Relaxed structures: Ge7Si6C3

Hydrostatic pressure was applied to Ge7Si6C3. The atoms and the lattice relaxed at each pressure.

Ge7Si6C3 (R3m), relaxed in r2SCAN (VASP):
{"group": "R3m", "cell": {"a": 3.648, "c": 72.738}, "sites": [["C", "3a", 0, 0, 0.1907], ["C", "3a", 0, 0, 0.5597], ["C", "3a", 0, 0, 0.6863], ["Ge", "3a", 0, 0, 0.0927], ["Ge", "3a", 0, 0, 0.2181], ["Ge", "3a", 0, 0, 0.4399], ["Ge", "3a", 0, 0, 0.587], ["Ge", "3a", 0, 0, 0.7141], ["Ge", "3a", 0, 0, 0.9343], ["Ge", "3a", 0, 0, 0.9675], ["Si", "3a", 0, 0, 0.0602], ["Si", "3a", 0, 0, 0.3135], ["Si", "3a", 0, 0, 0.3456], ["Si", "3a", 0, 0, 0.4726], ["Si", "3a", 0, 0, 0.8178], ["Si", "3a", 0, 0, 0.85]]}

Ge7Si6C3 (R3m), at 3 GPa, relaxed in r2SCAN (VASP):
{"group": "R3m", "cell": {"a": 3.606, "c": 72.281}, "sites": [["C", "3a", 0, 0, 0.1907], ["C", "3a", 0, 0, 0.5596], ["C", "3a", 0, 0, 0.6862], ["Ge", "3a", 0, 0, 0.0926], ["Ge", "3a", 0, 0, 0.2181], ["Ge", "3a", 0, 0, 0.44], ["Ge", "3a", 0, 0, 0.5869], ["Ge", "3a", 0, 0, 0.714], ["Ge", "3a", 0, 0, 0.9344], ["Ge", "3a", 0, 0, 0.9674], ["Si", "3a", 0, 0, 0.0603], ["Si", "3a", 0, 0, 0.3136], ["Si", "3a", 0, 0, 0.3457], ["Si", "3a", 0, 0, 0.4726], ["Si", "3a", 0, 0, 0.818], ["Si", "3a", 0, 0, 0.8501]]}

Ge7Si6C3 (R3m), at 3 GPa, relaxed in PBEsol (VASP):
{"group": "R3m", "cell": {"a": 3.581, "c": 72.516}, "sites": [["C", "3a", 0, 0, 0.1908], ["C", "3a", 0, 0, 0.5594], ["C", "3a", 0, 0, 0.686], ["Ge", "3a", 0, 0, 0.0924], ["Ge", "3a", 0, 0, 0.2181], ["Ge", "3a", 0, 0, 0.4403], ["Ge", "3a", 0, 0, 0.5865], ["Ge", "3a", 0, 0, 0.7136], ["Ge", "3a", 0, 0, 0.9344], ["Ge", "3a", 0, 0, 0.9673], ["Si", "3a", 0, 0, 0.0603], ["Si", "3a", 0, 0, 0.3138], ["Si", "3a", 0, 0, 0.3457], ["Si", "3a", 0, 0, 0.4727], ["Si", "3a", 0, 0, 0.8184], ["Si", "3a", 0, 0, 0.8504]]}

Ge7Si6C3 (R3m), at 6 GPa, relaxed in r2SCAN (VASP):
{"group": "R3m", "cell": {"a": 3.566, "c": 71.928}, "sites": [["C", "3a", 0, 0, 0.1907], ["C", "3a", 0, 0, 0.5595], ["C", "3a", 0, 0, 0.686], ["Ge", "3a", 0, 0, 0.0925], ["Ge", "3a", 0, 0, 0.2181], ["Ge", "3a", 0, 0, 0.4402], ["Ge", "3a", 0, 0, 0.5867], ["Ge", "3a", 0, 0, 0.7138], ["Ge", "3a", 0, 0, 0.9345], ["Ge", "3a", 0, 0, 0.9673], ["Si", "3a", 0, 0, 0.0603], ["Si", "3a", 0, 0, 0.3137], ["Si", "3a", 0, 0, 0.3457], ["Si", "3a", 0, 0, 0.4726], ["Si", "3a", 0, 0, 0.8182], ["Si", "3a", 0, 0, 0.8502]]}

Ge7Si6C3 (R3m), at 6 GPa, relaxed in PBEsol (VASP):
{"group": "R3m", "cell": {"a": 3.542, "c": 72.169}, "sites": [["C", "3a", 0, 0, 0.1908], ["C", "3a", 0, 0, 0.5593], ["C", "3a", 0, 0, 0.6858], ["Ge", "3a", 0, 0, 0.0923], ["Ge", "3a", 0, 0, 0.2181], ["Ge", "3a", 0, 0, 0.4405], ["Ge", "3a", 0, 0, 0.5864], ["Ge", "3a", 0, 0, 0.7134], ["Ge", "3a", 0, 0, 0.9345], ["Ge", "3a", 0, 0, 0.9672], ["Si", "3a", 0, 0, 0.0603], ["Si", "3a", 0, 0, 0.3138], ["Si", "3a", 0, 0, 0.3457], ["Si", "3a", 0, 0, 0.4727], ["Si", "3a", 0, 0, 0.8186], ["Si", "3a", 0, 0, 0.8505]]}

Ge7Si6C3 (R3m), at 12 GPa, relaxed in r2SCAN (VASP):
{"group": "R3m", "cell": {"a": 3.501, "c": 71.324}, "sites": [["C", "3a", 0, 0, 0.1907], ["C", "3a", 0, 0, 0.5593], ["C", "3a", 0, 0, 0.6858], ["Ge", "3a", 0, 0, 0.0923], ["Ge", "3a", 0, 0, 0.2181], ["Ge", "3a", 0, 0, 0.4405], ["Ge", "3a", 0, 0, 0.5866], ["Ge", "3a", 0, 0, 0.7135], ["Ge", "3a", 0, 0, 0.9346], ["Ge", "3a", 0, 0, 0.9672], ["Si", "3a", 0, 0, 0.0604], ["Si", "3a", 0, 0, 0.3138], ["Si", "3a", 0, 0, 0.3457], ["Si", "3a", 0, 0, 0.4726], ["Si", "3a", 0, 0, 0.8185], ["Si", "3a", 0, 0, 0.8504]]}

Ge7Si6C3 (R3m), at 12 GPa, relaxed in PBEsol (VASP):
{"group": "R3m", "cell": {"a": 3.46, "c": 71.928}, "sites": [["C", "3a", 0, 0, 0.3144], ["C", "3a", 0, 0, 0.4408], ["C", "3a", 0, 0, 0.8092], ["Ge", "3a", 0, 0, 0.0332], ["Ge", "3a", 0, 0, 0.0654], ["Ge", "3a", 0, 0, 0.287], ["Ge", "3a", 0, 0, 0.4139], ["Ge", "3a", 0, 0, 0.5591], ["Ge", "3a", 0, 0, 0.782], ["Ge", "3a", 0, 0, 0.908], ["Si", "3a", 0, 0, 0.1493], ["Si", "3a", 0, 0, 0.1809], ["Si", "3a", 0, 0, 0.5273], ["Si", "3a", 0, 0, 0.6542], ["Si", "3a", 0, 0, 0.6858], ["Si", "3a", 0, 0, 0.9395]]}
